Relaxed structures: Co3B

Films of Co3B with (001) faces were cut to different thicknesses. Each has the bulk's composition, and bare surfaces. The in-plane lattice was held at the bulk's, and all atoms relaxed.

Co3B (Pnma), spin-polarized, relaxed in PBEsol:
{"group": "Pnma", "cell": {"a": 5.085, "b": 6.533, "c": 4.342}, "sites": [["B", "4c", 0.1197, 0.75, 0.5629], ["Co", "4c", 0.0243, 0.25, 0.8669], ["Co", "8d", 0.1849, 0.0589, 0.3503]]}

The (001) surface of Co3B (Pnma), 4.3 Å film, spin-polarized, relaxed in PBEsol:
16
Lattice="5.0853 0 0 0 6.5332 0 0 0 16.7958" pbc="T T F"
B 4.582 1.633 6.738
Co 0.883 0.331 7.009
Co 0.883 2.936 7.009
Co 2.177 4.9 7.08
Co 3.455 0.346 7.616
Co 3.455 2.921 7.616
Co 5.002 4.9 7.843
B 1.937 1.633 8.057
B 3.148 4.9 8.739
Co 0.084 1.633 8.953
Co 1.63 3.612 9.18
Co 1.63 6.187 9.18
Co 2.908 1.633 9.716
Co 4.202 3.598 9.787
Co 4.202 6.202 9.787
B 0.503 4.9 10.058

The (001) surface of Co3B (Pnma), 6.5 Å film, spin-polarized, relaxed in PBEsol:
24
Lattice="5.0853 0 0 0 6.5332 0 0 0 18.9669" pbc="T T F"
B 4.578 1.633 6.78
Co 0.891 0.346 6.991
Co 0.891 2.921 6.991
Co 2.174 4.9 6.998
Co 3.476 0.336 7.649
Co 3.476 2.93 7.649
Co 5.034 4.9 7.817
B 1.975 1.633 8.085
B 3.195 4.9 8.63
Co 0.151 1.633 8.996
Co 1.639 3.646 9.103
Co 1.639 6.154 9.103
Co 4.181 3.646 9.864
Co 4.181 6.154 9.864
Co 2.693 1.633 9.971
B 0.652 4.9 10.337
B 4.517 1.633 10.882
Co 2.491 4.9 11.15
Co 0.934 0.336 11.318
Co 0.934 2.93 11.318
Co 3.434 0.346 11.976
Co 3.434 2.921 11.976
Co 4.716 4.9 11.969
B 2.035 1.633 12.187

The (001) surface of Co3B (Pnma), 8.7 Å film, spin-polarized, relaxed in PBEsol:
32
Lattice="5.0853 0 0 0 6.5332 0 0 0 21.1379" pbc="T T F"
B 4.574 1.633 6.78
Co 0.879 0.337 6.981
Co 0.879 2.929 6.981
Co 2.18 4.9 6.999
Co 3.48 0.333 7.654
Co 3.48 2.933 7.654
Co 5.021 4.9 7.842
B 1.968 1.633 8.057
B 3.19 4.9 8.647
Co 0.155 1.633 8.976
Co 1.639 3.654 9.079
Co 1.639 6.145 9.079
Co 2.657 1.633 9.949
Co 4.15 3.645 9.892
Co 4.15 6.155 9.892
B 0.616 4.9 10.315
B 4.469 1.633 10.823
Co 0.935 0.379 11.246
Co 0.935 2.888 11.246
Co 2.428 4.9 11.189
Co 3.446 0.388 12.059
Co 3.446 2.879 12.059
Co 4.931 4.9 12.162
B 1.895 1.633 12.491
B 3.117 4.9 13.081
Co 0.064 1.633 13.296
Co 1.606 3.6 13.484
Co 1.606 6.2 13.484
Co 2.905 1.633 14.139
Co 4.206 3.604 14.157
Co 4.206 6.196 14.157
B 0.512 4.9 14.358

The (001) surface of Co3B (Pnma), 10.9 Å film, spin-polarized, relaxed in PBEsol:
40
Lattice="5.0853 0 0 0 6.5332 0 0 0 23.309" pbc="T T F"
B 4.583 1.633 6.785
Co 0.889 0.337 6.981
Co 0.889 2.929 6.981
Co 2.188 4.9 6.996
Co 3.488 0.332 7.656
Co 3.488 2.934 7.656
Co 5.028 4.9 7.849
B 1.977 1.633 8.067
B 3.193 4.9 8.649
Co 0.161 1.633 8.979
Co 1.646 3.647 9.078
Co 1.646 6.152 9.078
Co 4.139 3.642 9.899
Co 4.139 6.158 9.899
Co 2.657 1.633 9.97
B 0.609 4.9 10.287
B 4.467 1.633 10.83
Co 0.931 0.391 11.225
Co 0.931 2.876 11.225
Co 2.41 4.9 11.17
Co 3.473 0.391 12.084
Co 3.473 2.876 12.084
Co 4.953 4.9 12.139
B 1.924 1.633 12.479
B 3.152 4.9 13.022
Co 0.114 1.633 13.339
Co 1.596 3.642 13.41
Co 1.596 6.158 13.41
Co 4.189 3.647 14.231
Co 4.189 6.152 14.231
Co 2.703 1.633 14.33
B 0.651 4.9 14.66
B 4.52 1.633 15.242
Co 2.486 4.9 15.46
Co 0.946 0.332 15.653
Co 0.946 2.934 15.653
Co 3.431 0.337 16.328
Co 3.431 2.929 16.328
Co 4.731 4.9 16.313
B 2.04 1.633 16.524
